Relaxed structures: In2PAs

Biaxial strain was applied to In2PAs in the (110) plane. Positive strain is tensile. Indices refer to the conventional cell of the ordered crystal (P-4m2). On the cubic axes of the simpler crystal in which P and As aren't told apart, (110) is of the type {100}. The atoms and the rest of the lattice relaxed, so that the only stress is the imposed one.

In2PAs (P-4m2), -1% biaxial strain in the (110) plane, relaxed in PBE (VASP):
{"group": "C222", "cell": {"a": 6.016, "b": 6.143, "c": 6.01}, "sites": [["As", "2a", 0, 0, 0], ["In", "4k", 0.25, 0.25, 0.2586], ["P", "2c", 0, 0.5, 0.5]]}

In2PAs (P-4m2), +1% biaxial strain in the (110) plane, relaxed in PBE (VASP):
{"group": "C222", "cell": {"a": 6.009, "b": 6.137, "c": 6.131}, "sites": [["As", "2a", 0, 0, 0], ["In", "4k", 0.25, 0.25, 0.7415], ["P", "2c", 0, 0.5, 0.5]]}

In2PAs (P-4m2), +2% biaxial strain in the (110) plane, relaxed in PBE (VASP):
{"group": "C222", "cell": {"a": 5.945, "b": 6.198, "c": 6.192}, "sites": [["As", "2a", 0, 0, 0], ["In", "4k", 0.25, 0.25, 0.7416], ["P", "2c", 0, 0.5, 0.5]]}

In2PAs (P-4m2), +2% biaxial strain in the (110) plane, other dimensions held, relaxed in PBE (VASP):
{"group": "C222", "cell": {"a": 6.076, "b": 6.198, "c": 6.192}, "sites": [["As", "2a", 0, 0, 0], ["In", "4k", 0.25, 0.25, 0.7416], ["P", "2c", 0, 0.5, 0.5]]}
